Relaxed structures: Mn2CoMg

In Mn2CoMg, every Mn atom was replaced by Ti, V, Fe or Hf. Each began in the structure of Mn2CoMg, and the atoms and the lattice relaxed within its symmetry.

Mn2CoMg (F-43m), spin-polarized, relaxed in PBEsol (VASP) (doubtful):
{"group": "F-43m", "cell": {"a": 5.827}, "sites": [["Co", "4b", 0, 0, 0.5], ["Mg", "4d", 0.25, 0.25, 0.75], ["Mn", "4a", 0, 0, 0], ["Mn", "4c", 0.25, 0.25, 0.25]]}

Mn2CoMg (F-43m), spin-polarized, relaxed in BEEF-vdW (VASP) (doubtful):
{"group": "F-43m", "cell": {"a": 5.997}, "sites": [["Co", "4b", 0, 0, 0.5], ["Mg", "4d", 0.25, 0.25, 0.75], ["Mn", "4a", 0, 0, 0], ["Mn", "4c", 0.25, 0.25, 0.25]]}

Ti2CoMg (F-43m), spin-polarized, relaxed in BEEF-vdW (VASP) (doubtful):
{"group": "F-43m", "cell": {"a": 6.295}, "sites": [["Co", "4b", 0, 0, 0.5], ["Mg", "4d", 0.25, 0.25, 0.75], ["Ti", "4a", 0, 0, 0], ["Ti", "4c", 0.25, 0.25, 0.25]]}

Ti2CoMg (F-43m), spin-polarized, relaxed in LDA (SIESTA):
{"group": "F-43m", "cell": {"a": 6.116}, "sites": [["Co", "4b", 0, 0, 0.5], ["Mg", "4d", 0.25, 0.25, 0.75], ["Ti", "4a", 0, 0, 0], ["Ti", "4c", 0.25, 0.25, 0.25]]}

V2CoMg (F-43m), spin-polarized, relaxed in BEEF-vdW (VASP):
{"group": "F-43m", "cell": {"a": 6.066}, "sites": [["Co", "4b", 0, 0, 0.5], ["Mg", "4d", 0.25, 0.25, 0.75], ["V", "4a", 0, 0, 0], ["V", "4c", 0.25, 0.25, 0.25]]}

V2CoMg (F-43m), spin-polarized, relaxed in LDA (SIESTA):
{"group": "F-43m", "cell": {"a": 5.916}, "sites": [["Co", "4b", 0, 0, 0.5], ["Mg", "4d", 0.25, 0.25, 0.75], ["V", "4a", 0, 0, 0], ["V", "4c", 0.25, 0.25, 0.25]]}

Hf2CoMg (F-43m), spin-polarized, unstable to distortion according to a learned potential, relaxed in BEEF-vdW (VASP):
{"group": "F-43m", "cell": {"a": 6.644}, "sites": [["Co", "4b", 0, 0, 0.5], ["Hf", "4a", 0, 0, 0], ["Hf", "4c", 0.25, 0.25, 0.25], ["Mg", "4d", 0.25, 0.25, 0.75]]}

Hf2CoMg (F-43m), spin-polarized, unstable to distortion according to a learned potential, relaxed in LDA (SIESTA):
{"group": "F-43m", "cell": {"a": 6.435}, "sites": [["Co", "4b", 0, 0, 0.5], ["Hf", "4a", 0, 0, 0], ["Hf", "4c", 0.25, 0.25, 0.25], ["Mg", "4d", 0.25, 0.25, 0.75]]}

Ti2CoMg (F-43m), held on the lattice of Mn2CoMg, spin-polarized, relaxed in PBEsol (VASP):
{"group": "F-43m", "cell": {"a": 5.827}, "sites": [["Co", "4b", 0, 0, 0.5], ["Mg", "4d", 0.25, 0.25, 0.75], ["Ti", "4a", 0, 0, 0], ["Ti", "4c", 0.25, 0.25, 0.25]]}

Ti2CoMg (F-43m), held on the lattice of Mn2CoMg, spin-polarized, relaxed in BEEF-vdW (VASP):
{"group": "F-43m", "cell": {"a": 5.996}, "sites": [["Co", "4b", 0, 0, 0.5], ["Mg", "4d", 0.25, 0.25, 0.75], ["Ti", "4a", 0, 0, 0], ["Ti", "4c", 0.25, 0.25, 0.25]]}

Ti2CoMg (F-43m), held on the lattice of Mn2CoMg, spin-polarized, relaxed in LDA (SIESTA):
{"group": "F-43m", "cell": {"a": 5.69}, "sites": [["Co", "4b", 0, 0, 0.5], ["Mg", "4d", 0.25, 0.25, 0.75], ["Ti", "4a", 0, 0, 0], ["Ti", "4c", 0.25, 0.25, 0.25]]}
